Crystal record: MgSeO (R3m)

This crystal was modelled from MgSO (R3m; itself made from MgO2 by substitution) by replacing S by Se.

Method
We optimised the atoms and lattice with plane-wave PBEsol in VASP, keeping the symmetry. For comparison we relaxed it with the machine-learned potential MACE-MPA-0.

Computing times, on virtual CPUs of a shared server
Method | k-points | One run
PBEsol (VASP) | 12×12×12 | 92 s on 1 CPU
MACE-MPA-0 | n/a | under 1 s on 1 CPU
One run is the wall time to compute the 3-atom cell from scratch, at fixed geometry with those k-points, plus any analysis of its bands, orbitals and charges, which differs between methods.

The cell's proportions changed by 52% as it relaxed. A machine-learned potential finds that this structure, once disturbed, distorts and gains at least 305 meV per atom. The density of states is a broadened average over interpolated bands, and can be 20% or more from the value at the Fermi level itself.

Structure
data_MgSeO
_symmetry_space_group_name_H-M 'R3m'
_symmetry_Int_Tables_number 160
_cell_length_a 3.209
_cell_length_b 3.209
_cell_length_c 16.334
_cell_angle_alpha 90
_cell_angle_beta 90
_cell_angle_gamma 120
loop_
_atom_site_label
_atom_site_fract_x
_atom_site_fract_y
_atom_site_fract_z
O1 0 0 0.5997
Mg1 0 0 0.9578
Se1 0 0 0.4425

Properties
Property | Method and value
Formation energy (eV/atom) | PBEsol gives −1.178, MACE-MPA-0 gives −1.319
Volume per atom (Å³) | PBEsol gives 16.18, MACE-MPA-0 gives 16.44
Bulk modulus (GPa) | MACE-MPA-0 gives 90
Density of states within 0.4 eV of E_F (states/eV per atom) | PBEsol gives 0.71

It has no band gap in PBEsol, and the states at the Fermi level are mainly Se p and O p.

Stability
At 0 K, MACE-MPA-0 finds it unstable, with imaginary vibration in a supercell of 24 atoms (down to 63i cm⁻¹).